Relaxed structures: NbAs2

Films of NbAs2 with (100) faces were cut to different thicknesses. Each has the bulk's composition, and bare surfaces. The in-plane lattice was held at the bulk's, and all atoms relaxed.

The (100) surface of NbAs2 (C2/m), 8.1 Å film, relaxed in PBEsol (VASP):
12
Lattice="3.3629 0 0 0 7.7723 0 0 0 19.5876" pbc="T T F"
As 1.681 6.61 6.616
As 0 3.403 6.885
Nb 0 0.725 7.053
As 1.681 2.04 8.548
Nb 1.681 4.683 8.504
As 0 6.738 9.015
As 0 4.222 10.573
As 1.681 1.148 11.04
Nb 1.681 6.277 11.084
Nb 0 2.462 12.534
As 0 7.557 12.703
As 1.681 4.35 12.972

The (100) surface of NbAs2 (C2/m), 12.2 Å film, relaxed in PBEsol (VASP):
18
Lattice="3.3629 0 0 0 7.7723 0 0 0 23.6525" pbc="T T F"
As 1.681 6.623 6.589
As 0 3.405 6.848
Nb 0 0.737 7.05
Nb 1.681 4.664 8.5
As 1.681 2.026 8.581
As 0 6.716 8.983
As 0 4.19 10.554
As 1.681 1.159 10.963
Nb 1.681 6.266 11.068
Nb 0 2.402 12.584
As 0 7.509 12.689
As 1.681 4.478 13.099
As 1.681 1.952 14.669
As 0 6.642 15.072
Nb 0 4.003 15.152
Nb 1.681 0.159 16.602
As 1.681 5.263 16.804
As 0 2.044 17.064

The (100) surface of NbAs2 (C2/m), 16.3 Å film, relaxed in PBEsol (VASP):
24
Lattice="3.3629 0 0 0 7.7723 0 0 0 27.7175" pbc="T T F"
As 1.681 6.625 6.584
As 0 3.412 6.841
Nb 0 0.74 7.05
Nb 1.681 4.664 8.495
As 1.681 2.027 8.584
As 0 6.72 8.985
As 0 4.191 10.552
As 1.681 1.162 10.944
Nb 1.681 6.267 11.064
Nb 0 2.384 12.582
As 0 7.498 12.698
As 1.681 4.463 13.079
As 1.681 1.913 14.639
As 0 6.65 15.02
Nb 0 3.992 15.135
Nb 1.681 0.109 16.653
As 1.681 5.214 16.773
As 0 2.184 17.166
As 0 7.428 18.733
As 1.681 4.349 19.133
Nb 1.681 1.712 19.223
Nb 0 5.636 20.667
As 0 2.964 20.877
As 1.681 7.523 21.134
